Crystal record: Sc5CuSe5S3 (Cm)

This crystal was built from Sc5CuS8 (F-43m) by replacing 62.5% of the S by Se in an ordered pattern.

VASP relaxed the cell in HSE06, with PBE PAW potentials (S, Sc_sv, Cu, Se), a 500 eV cutoff, Gaussian smearing of 0.02 eV, 25% exact exchange screened at 0.2 1/Å, and energies, forces and stresses corrected to twice the k-points along each axis by r2SCAN's change. A copy was also relaxed with r2SCAN (VASP) and the machine-learned potential PET-MAD-S 1.6.

Computing times, on virtual CPUs of a shared Intel Xeon server
Method | k-points | One run
HSE06 (VASP) | 2×2×2 | 7.4 min on 16 CPUs
r2SCAN (VASP) | 4×4×4 | 3.6 min on 16 CPUs
mBEEF (VASP) | 4×4×4 | 11 min on 6 CPUs
mBJ (VASP) | 4×4×4 | 28 min on 4 CPUs
B1WC (VASP) | 2×2×2 | 5.5 min on 12 CPUs
PET-MAD-S 1.6 | n/a | under 1 s on 1 CPU
One run is the wall time to compute the 14-atom cell from scratch, at fixed geometry with those k-points, plus any analysis of its bands, orbitals and charges, which differs between methods. Semilocal runs correct the energies, forces and stresses of HSE06 (VASP) and B1WC (VASP) for a coarse k-mesh, and a single run's time leaves them out.

The formation energy's elemental references include the S8 molecule. The HSE06 k-mesh is coarse, which can put its gap about 0.05 eV off.

Method | Band gap (eV) | Formation energy (eV/atom) | Volume per atom (Å³) | Bulk modulus (GPa)
HSE06 | 1.93 | −1.810 | 23.11 | n/a
r2SCAN | 1.13 | −1.824 | 23.05 | n/a
PET-MAD-S 1.6 | n/a | −1.835 | 23.03 | 67

In HSE06 the gap is direct; the valence edge is mainly Se p and Cu d; the conduction edge is mainly Sc d.

At 0 K, PET-MAD-S 1.6 finds no imaginary vibration at the zone centre.

data_Sc5CuSe5S3
_symmetry_space_group_name_H-M 'Cm'
_symmetry_Int_Tables_number 8
_cell_length_a 13.333
_cell_length_b 7.694
_cell_length_c 7.746
_cell_angle_alpha 90
_cell_angle_beta 125.47
_cell_angle_gamma 90
loop_
_atom_site_label
_atom_site_fract_x
_atom_site_fract_y
_atom_site_fract_z
Se1 0.3783 0.2421 0.3802
S1 0.6145 0 0.8434
S2 0.6126 0 0.3919
Se2 0.3761 0.2459 0.8774
Se3 0.1287 0 0.3869
S3 0.1357 0 0.8667
Sc1 0.728 0 0.2331
Sc2 0.1311 0.2412 0.6354
Sc3 0.3705 0 0.1127
Sc4 0.373 0 0.634
Cu1 0.0161 0 0.9953